MgZnGe4O10 (Amm2)

This crystal was derived from MgGe2O5 (Cmcm; itself made from MgTi2O5 by substitution) by replacing 50% of the Mg by Zn in an ordered pattern.

How was it computed?
The geometry is from PBE (our DFT code, 420 eV cutoff) under symmetry constraints. Single-point runs followed with the hybrid HSE06@PBE (GPAW). Values from the machine-learned potential SevenNet-l3i5 follow a separate relaxation.

Computing times, on virtual CPUs of a shared Intel Xeon (Granite Rapids) server
Method | k-points | One run
PBE (our DFT code) | 7×7×3 | 2.5 min on 1 CPU
r2SCAN (our DFT code) | 7×7×3 | 80 s on 1 CPU
HSE06@PBE (GPAW) | 4×4×1 | not given
SevenNet-l3i5 | n/a | 1.3 s on 1 CPU
One run is the wall time to compute the 16-atom cell from scratch, at fixed geometry with those k-points, plus any analysis of its bands, orbitals and charges, which differs between methods.

What does the calculation predict?
Property | PBE | HSE06@PBE | SevenNet-l3i5
Band gap (eV) | 1.66 | 3.35 | n/a
Formation energy (eV/atom) | −1.664 | n/a | −1.688
Volume per atom (Å³) | 11.10 | n/a | 11.13
Bulk modulus (GPa) | 163 | n/a | 162
Harmonic-mean electron mass (m_e) | 0.255 | n/a | n/a

In PBE the gap is indirect; the valence edge is mainly O p; the conduction edge is mainly Ge s and O s.

What is known of its stability?
At 0 K, PBE finds no imaginary vibration at the zone centre.

Where are the atoms?
The crystal is orthorhombic (Amm2). Its primitive cell in POSCAR format:
MgZnGe4O10
1.0
1.822 -4.9212 0
1.822 4.9212 0
0 0 9.9076
O Zn Mg Ge
10 1 1 4
Direct
0.6875 0.3125 0.5509
0.3112 0.6888 0.4431
0.3112 0.6888 0.0569
0.6875 0.3125 0.9491
0.9503 0.0497 0.6088
0.0493 0.9507 0.3877
0.2068 0.7932 0.75
0.7918 0.2082 0.25
0.9503 0.0497 0.8912
0.0493 0.9507 0.1123
0.8111 0.1889 0.75
0.193 0.807 0.25
0.13 0.87 0.562
0.8704 0.1296 0.4348
0.13 0.87 0.938
0.8704 0.1296 0.0652